Relaxed structures: WMoGe2Si2

Films of WMoGe2Si2 with (010) faces were cut to different thicknesses. Each has the bulk's composition, and bare surfaces. Indices refer to the conventional cell of the ordered crystal (Cm). On the tetragonal axes of the simpler crystal in which Mo and W aren't told apart, (010) is of the type {100}. The in-plane lattice was held at the bulk's, and all atoms relaxed.

The (010) surface of WMoGe2Si2 (Cm), 4.9 Å film, relaxed in PBE:
18
Lattice="6.5625 0 0 -3.2811 8.081 0 0 0 16.2812" pbc="T T F"
Ge -1.641 6.724 6.321
Si 4.915 1.335 6.453
Ge 1.645 6.697 6.528
Mo -1.636 4.058 6.638
Si 1.641 1.362 6.673
W 1.637 4.051 6.924
Mo -0.002 0.003 8.141
W 3.285 0.007 8.141
Ge -0.169 2.605 8.141
Ge 3.45 2.621 8.141
Si -0.191 5.48 8.141
Si 3.474 5.478 8.141
W 1.637 4.051 9.357
Si 1.641 1.362 9.608
Mo -1.636 4.058 9.643
Si 4.915 1.335 9.829
Ge 1.645 6.697 9.753
Ge -1.641 6.724 9.96

The (010) surface of WMoGe2Si2 (Cm), 6.6 Å film, relaxed in PBE:
24
Lattice="6.5625 0 0 -3.2811 8.081 0 0 0 17.9219" pbc="T T F"
Ge -1.621 6.625 6.388
Ge 1.629 6.618 6.381
Si 4.897 1.441 6.596
Si 1.662 1.469 6.599
Mo -1.629 4.036 6.696
W 1.629 4.042 6.733
Mo 0.005 0.012 8.097
W 3.274 0.017 8.131
Si -0.016 5.392 8.1
Si 3.298 5.392 8.075
Ge -0.022 2.67 8.195
Ge 3.301 2.689 8.203
Ge -1.663 6.711 9.727
Ge 1.661 6.73 9.719
Si 1.625 1.352 9.822
Si 4.939 1.351 9.847
Mo -1.635 4.053 9.825
W 1.634 4.058 9.791
W 3.27 0.002 11.189
Mo -3.269 8.076 11.226
Si 0.022 5.51 11.323
Si 3.256 5.482 11.326
Ge 0.019 2.585 11.534
Ge 3.269 2.577 11.541

The (010) surface of WMoGe2Si2 (Cm), 8.2 Å film, relaxed in PBE:
30
Lattice="6.5625 0 0 -3.2811 8.081 0 0 0 19.5625" pbc="T T F"
Ge -1.64 6.678 6.395
Ge 1.639 6.664 6.424
Si 1.651 1.417 6.598
Si 4.911 1.394 6.558
Mo -1.641 4.048 6.704
W 1.641 4.054 6.775
Si -0.027 5.409 8.091
Si 3.309 5.408 8.092
Mo 0 0.014 8.162
W 3.281 0.016 8.16
Ge -0.03 2.672 8.151
Ge 3.312 2.682 8.16
Si 1.633 1.296 9.781
Si 4.93 1.284 9.781
Mo -1.637 4.062 9.781
W 1.637 4.056 9.781
Ge -1.65 6.724 9.781
Ge 1.65 6.721 9.781
Mo 0 0.014 11.4
W 3.281 0.016 11.402
Ge -0.03 2.672 11.412
Ge 3.312 2.682 11.403
Si -0.027 5.409 11.471
Si 3.309 5.408 11.47
W 1.641 4.054 12.788
Mo -1.641 4.048 12.859
Si 1.651 1.417 12.964
Si 4.911 1.394 13.005
Ge 1.639 6.664 13.138
Ge -1.64 6.678 13.168

The (010) surface of WMoGe2Si2 (Cm), 9.8 Å film, relaxed in PBE:
36
Lattice="6.5625 0 0 -3.2811 8.081 0 0 0 21.2031" pbc="T T F"
Ge 1.636 6.643 6.401
Ge -1.634 6.655 6.402
Si 1.655 1.445 6.577
Si 4.907 1.421 6.571
Mo -1.641 4.04 6.691
W 1.641 4.042 6.722
Mo 0.001 0.02 8.141
W 3.28 0.02 8.143
Si -0.012 5.392 8.085
Si 3.294 5.394 8.083
Ge -0.015 2.682 8.164
Ge 3.297 2.693 8.173
Ge -1.65 6.726 9.749
Ge 1.65 6.727 9.745
Si 1.634 1.313 9.766
Si 4.928 1.303 9.768
Mo -1.639 4.067 9.823
W 1.639 4.067 9.814
Mo 0.002 0.026 11.381
W 3.279 0.027 11.389
Si 3.288 5.343 11.435
Si -0.006 5.353 11.438
Ge -0.009 2.685 11.454
Ge 3.29 2.686 11.458
Ge -1.656 6.722 13.039
Ge 1.656 6.733 13.03
Si 1.628 1.351 13.118
Si 4.934 1.353 13.12
Mo -1.64 4.06 13.062
W 1.639 4.06 13.06
Mo 0 -0.001 14.513
W 3.281 0.002 14.481
Si 0.015 5.485 14.627
Si 3.266 5.462 14.632
Ge 0.006 2.614 14.802
Ge 3.277 2.602 14.802
